Relaxed structures: Sr2Ag5Zn5

In Sr2Ag5Zn5, one Sr atom in 4 (next to 10 Ag and 8 Zn) was replaced by Ca, Zr or Ba. All runs used one cell of 24 atoms, in which the atoms and the lattice relaxed.

Sr2Ag5Zn5 (Pmmm), relaxed in r2SCAN (our DFT code):
{"group": "Pmmm", "cell": {"a": 4.476, "b": 5.448, "c": 9.792}, "sites": [["Ag", "1d", 0.5, 0, 0.5], ["Ag", "2q", 0, 0, 0.32], ["Ag", "2r", 0, 0.5, 0.1685], ["Sr", "1a", 0, 0, 0], ["Sr", "1g", 0, 0.5, 0.5], ["Zn", "1f", 0.5, 0.5, 0], ["Zn", "4v", 0.5, 0.2504, 0.2459]]}

Sr2Ag5Zn5 (Pmmm), relaxed in PBEsol (our DFT code):
{"group": "Pmmm", "cell": {"a": 4.43, "b": 5.405, "c": 9.682}, "sites": [["Ag", "1d", 0.5, 0, 0.5], ["Ag", "2q", 0, 0, 0.3207], ["Ag", "2r", 0, 0.5, 0.1676], ["Sr", "1a", 0, 0, 0], ["Sr", "1g", 0, 0.5, 0.5], ["Zn", "1f", 0.5, 0.5, 0], ["Zn", "4v", 0.5, 0.2505, 0.247]]}

Sr2Ag5Zn5 (Pmmm), relaxed in N12 (VASP):
{"group": "Pmmm", "cell": {"a": 4.472, "b": 5.456, "c": 9.754}, "sites": [["Ag", "1d", 0.5, 0, 0.5], ["Ag", "2q", 0, 0, 0.3215], ["Ag", "2r", 0, 0.5, 0.1676], ["Sr", "1a", 0, 0, 0], ["Sr", "1g", 0, 0.5, 0.5], ["Zn", "1f", 0.5, 0.5, 0], ["Zn", "4v", 0.5, 0.2504, 0.2466]]}

Sr2Ag5Zn5 (Pmmm), relaxed in r2SCAN+D3(BJ)-ATM (our DFT code):
{"group": "Pmmm", "cell": {"a": 4.461, "b": 5.413, "c": 9.741}, "sites": [["Ag", "1d", 0.5, 0, 0.5], ["Ag", "2q", 0, 0, 0.3202], ["Ag", "2r", 0, 0.5, 0.1683], ["Sr", "1a", 0, 0, 0], ["Sr", "1g", 0, 0.5, 0.5], ["Zn", "1f", 0.5, 0.5, 0], ["Zn", "4v", 0.5, 0.2503, 0.2456]]}

Sr2Ag5Zn5 (Pmmm), relaxed in HSE06 (our DFT code):
{"group": "Pmmm", "cell": {"a": 4.541, "b": 5.515, "c": 9.905}, "sites": [["Ag", "1d", 0.5, 0, 0.5], ["Ag", "2q", 0, 0, 0.3201], ["Ag", "2r", 0, 0.5, 0.169], ["Sr", "1a", 0, 0, 0], ["Sr", "1g", 0, 0.5, 0.5], ["Zn", "1f", 0.5, 0.5, 0], ["Zn", "4v", 0.5, 0.2504, 0.2469]]}

Ca substituting for Sr (next to 10 Ag and 8 Zn) in Sr2Ag5Zn5 (Pmmm), 1 in 4, relaxed in r2SCAN (our DFT code):
{"group": "Fmmm", "cell": {"a": 8.965, "b": 10.826, "c": 19.418}, "sites": [["Ag", "8e", 0.25, 0.25, 0], ["Ag", "8i", 0, 0, 0.1654], ["Ag", "8i", 0, 0, 0.3369], ["Ag", "16m", 0, 0.2456, 0.4118], ["Ca", "4b", 0, 0, 0.5], ["Sr", "4a", 0, 0, 0], ["Sr", "8c", 0, 0.25, 0.25], ["Zn", "8d", 0.25, 0, 0.25], ["Zn", "32p", 0.2493, 0.1245, 0.1263]]}

Ca substituting for Sr (next to 10 Ag and 8 Zn) in Sr2Ag5Zn5 (Pmmm), 1 in 4, relaxed in PBEsol (our DFT code):
{"group": "Fmmm", "cell": {"a": 8.875, "b": 10.745, "c": 19.209}, "sites": [["Ag", "8e", 0.25, 0.25, 0], ["Ag", "8i", 0, 0, 0.166], ["Ag", "8i", 0, 0, 0.3362], ["Ag", "16m", 0, 0.2459, 0.412], ["Ca", "4b", 0, 0, 0.5], ["Sr", "4a", 0, 0, 0], ["Sr", "8c", 0, 0.25, 0.25], ["Zn", "8d", 0.25, 0, 0.25], ["Zn", "32p", 0.2492, 0.1245, 0.1257]]}

Ca substituting for Sr (next to 10 Ag and 8 Zn) in Sr2Ag5Zn5 (Pmmm), 1 in 4, relaxed in N12 (VASP):
{"group": "Fmmm", "cell": {"a": 8.962, "b": 10.845, "c": 19.346}, "sites": [["Ag", "8e", 0.25, 0.25, 0], ["Ag", "8i", 0, 0, 0.166], ["Ag", "8i", 0, 0, 0.3361], ["Ag", "16m", 0, 0.2458, 0.4124], ["Ca", "4b", 0, 0, 0.5], ["Sr", "4a", 0, 0, 0], ["Sr", "8c", 0, 0.25, 0.25], ["Zn", "8d", 0.25, 0, 0.25], ["Zn", "32p", 0.2491, 0.1244, 0.1257]]}

Ca substituting for Sr (next to 10 Ag and 8 Zn) in Sr2Ag5Zn5 (Pmmm), 1 in 4, relaxed in r2SCAN+D3(BJ)-ATM (our DFT code):
{"group": "Fmmm", "cell": {"a": 8.936, "b": 10.763, "c": 19.307}, "sites": [["Ag", "8e", 0.25, 0.25, 0], ["Ag", "8i", 0, 0, 0.1655], ["Ag", "8i", 0, 0, 0.3368], ["Ag", "16m", 0, 0.2457, 0.4119], ["Ca", "4b", 0, 0, 0.5], ["Sr", "4a", 0, 0, 0], ["Sr", "8c", 0, 0.25, 0.25], ["Zn", "8d", 0.25, 0, 0.25], ["Zn", "32p", 0.2493, 0.1246, 0.1264]]}

Ca substituting for Sr (next to 10 Ag and 8 Zn) in Sr2Ag5Zn5 (Pmmm), 1 in 4, relaxed in HSE06 (our DFT code):
{"group": "Fmmm", "cell": {"a": 9.08, "b": 10.982, "c": 19.635}, "sites": [["Ag", "8e", 0.25, 0.25, 0], ["Ag", "8i", 0, 0, 0.1655], ["Ag", "8i", 0, 0, 0.3367], ["Ag", "16m", 0, 0.2458, 0.4119], ["Ca", "4b", 0, 0, 0.5], ["Sr", "4a", 0, 0, 0], ["Sr", "8c", 0, 0.25, 0.25], ["Zn", "8d", 0.25, 0, 0.25], ["Zn", "32p", 0.2494, 0.1244, 0.1256]]}

Zr substituting for Sr (next to 10 Ag and 8 Zn) in Sr2Ag5Zn5 (Pmmm), 1 in 4, relaxed in r2SCAN (our DFT code):
{"group": "Fmmm", "cell": {"a": 8.972, "b": 10.765, "c": 19.04}, "sites": [["Ag", "8e", 0.25, 0.25, 0], ["Ag", "8i", 0, 0, 0.1674], ["Ag", "8i", 0, 0, 0.3387], ["Ag", "16m", 0, 0.2407, 0.414], ["Sr", "4a", 0, 0, 0], ["Sr", "8c", 0, 0.25, 0.25], ["Zn", "8d", 0.25, 0, 0.25], ["Zn", "32p", 0.2494, 0.1207, 0.1208], ["Zr", "4b", 0, 0, 0.5]]}

Zr substituting for Sr (next to 10 Ag and 8 Zn) in Sr2Ag5Zn5 (Pmmm), 1 in 4, relaxed in PBEsol (our DFT code):
{"group": "Fmmm", "cell": {"a": 8.9, "b": 10.663, "c": 18.854}, "sites": [["Ag", "8e", 0.25, 0.25, 0], ["Ag", "8i", 0, 0, 0.1676], ["Ag", "8i", 0, 0, 0.3388], ["Ag", "16m", 0, 0.2405, 0.4142], ["Sr", "4a", 0, 0, 0], ["Sr", "8c", 0, 0.25, 0.25], ["Zn", "8d", 0.25, 0, 0.25], ["Zn", "32p", 0.2487, 0.1211, 0.121], ["Zr", "4b", 0, 0, 0.5]]}

Zr substituting for Sr (next to 10 Ag and 8 Zn) in Sr2Ag5Zn5 (Pmmm), 1 in 4, relaxed in N12 (VASP):
{"group": "Fmmm", "cell": {"a": 8.963, "b": 10.749, "c": 19.018}, "sites": [["Ag", "8e", 0.25, 0.25, 0], ["Ag", "8i", 0, 0, 0.167], ["Ag", "8i", 0, 0, 0.339], ["Ag", "16m", 0, 0.2405, 0.4145], ["Sr", "4a", 0, 0, 0], ["Sr", "8c", 0, 0.25, 0.25], ["Zn", "8d", 0.25, 0, 0.25], ["Zn", "32p", 0.2493, 0.1212, 0.1209], ["Zr", "4b", 0, 0, 0.5]]}

Zr substituting for Sr (next to 10 Ag and 8 Zn) in Sr2Ag5Zn5 (Pmmm), 1 in 4, relaxed in r2SCAN+D3(BJ)-ATM (our DFT code):
{"group": "Fmmm", "cell": {"a": 8.942, "b": 10.705, "c": 18.947}, "sites": [["Ag", "8e", 0.25, 0.25, 0], ["Ag", "8i", 0, 0, 0.1674], ["Ag", "8i", 0, 0, 0.3385], ["Ag", "16m", 0, 0.2411, 0.4138], ["Sr", "4a", 0, 0, 0], ["Sr", "8c", 0, 0.25, 0.25], ["Zn", "8d", 0.25, 0, 0.25], ["Zn", "32p", 0.2494, 0.1209, 0.1211], ["Zr", "4b", 0, 0, 0.5]]}

Zr substituting for Sr (next to 10 Ag and 8 Zn) in Sr2Ag5Zn5 (Pmmm), 1 in 4, relaxed in HSE06 (our DFT code):
{"group": "Fmmm", "cell": {"a": 9.086, "b": 10.912, "c": 19.182}, "sites": [["Ag", "8e", 0.25, 0.25, 0], ["Ag", "8i", 0, 0, 0.1677], ["Ag", "8i", 0, 0, 0.3399], ["Ag", "16m", 0, 0.2398, 0.4148], ["Sr", "4a", 0, 0, 0], ["Sr", "8c", 0, 0.25, 0.25], ["Zn", "8d", 0.25, 0, 0.25], ["Zn", "32p", 0.2495, 0.1205, 0.1196], ["Zr", "4b", 0, 0, 0.5]]}

Ba substituting for Sr (next to 10 Ag and 8 Zn) in Sr2Ag5Zn5 (Pmmm), 1 in 4, relaxed in r2SCAN (our DFT code):
{"group": "Fmmm", "cell": {"a": 8.927, "b": 10.99, "c": 19.802}, "sites": [["Ag", "8e", 0.25, 0.25, 0], ["Ag", "8i", 0, 0, 0.1661], ["Ag", "8i", 0, 0, 0.3315], ["Ag", "16m", 0, 0.2456, 0.0916], ["Ba", "4b", 0, 0, 0.5], ["Sr", "4a", 0, 0, 0], ["Sr", "8c", 0, 0.25, 0.25], ["Zn", "8d", 0.25, 0, 0.25], ["Zn", "32p", 0.2494, 0.1256, 0.3713]]}

Ba substituting for Sr (next to 10 Ag and 8 Zn) in Sr2Ag5Zn5 (Pmmm), 1 in 4, relaxed in PBEsol (our DFT code):
{"group": "Fmmm", "cell": {"a": 8.836, "b": 10.897, "c": 19.542}, "sites": [["Ag", "8e", 0.25, 0.25, 0], ["Ag", "8i", 0, 0, 0.1666], ["Ag", "8i", 0, 0, 0.3313], ["Ag", "16m", 0, 0.246, 0.091], ["Ba", "4b", 0, 0, 0.5], ["Sr", "4a", 0, 0, 0], ["Sr", "8c", 0, 0.25, 0.25], ["Zn", "8d", 0.25, 0, 0.25], ["Zn", "32p", 0.2493, 0.1253, 0.3723]]}

Ba substituting for Sr (next to 10 Ag and 8 Zn) in Sr2Ag5Zn5 (Pmmm), 1 in 4, relaxed in N12 (VASP):
{"group": "Fmmm", "cell": {"a": 8.916, "b": 11.009, "c": 19.703}, "sites": [["Ag", "8e", 0.25, 0.25, 0], ["Ag", "8i", 0, 0, 0.1666], ["Ag", "8i", 0, 0, 0.3315], ["Ag", "16m", 0, 0.2459, 0.0907], ["Ba", "4b", 0, 0, 0.5], ["Sr", "4a", 0, 0, 0], ["Sr", "8c", 0, 0.25, 0.25], ["Zn", "8d", 0.25, 0, 0.25], ["Zn", "32p", 0.2492, 0.1254, 0.3721]]}

Ba substituting for Sr (next to 10 Ag and 8 Zn) in Sr2Ag5Zn5 (Pmmm), 1 in 4, relaxed in r2SCAN+D3(BJ)-ATM (our DFT code):
{"group": "Fmmm", "cell": {"a": 8.899, "b": 10.915, "c": 19.697}, "sites": [["Ag", "8e", 0.25, 0.25, 0], ["Ag", "8i", 0, 0, 0.1663], ["Ag", "8i", 0, 0, 0.3315], ["Ag", "16m", 0, 0.2457, 0.0915], ["Ba", "4b", 0, 0, 0.5], ["Sr", "4a", 0, 0, 0], ["Sr", "8c", 0, 0.25, 0.25], ["Zn", "8d", 0.25, 0, 0.25], ["Zn", "32p", 0.2494, 0.1255, 0.3713]]}

Ba substituting for Sr (next to 10 Ag and 8 Zn) in Sr2Ag5Zn5 (Pmmm), 1 in 4, relaxed in HSE06 (our DFT code):
{"group": "Fmmm", "cell": {"a": 9.075, "b": 11.125, "c": 19.978}, "sites": [["Ag", "8e", 0.25, 0.25, 0], ["Ag", "8i", 0, 0, 0.1659], ["Ag", "8i", 0, 0, 0.3319], ["Ag", "16m", 0, 0.2459, 0.0915], ["Ba", "4b", 0, 0, 0.5], ["Sr", "4a", 0, 0, 0], ["Sr", "8c", 0, 0.25, 0.25], ["Zn", "8d", 0.25, 0, 0.25], ["Zn", "32p", 0.2495, 0.1253, 0.3722]]}
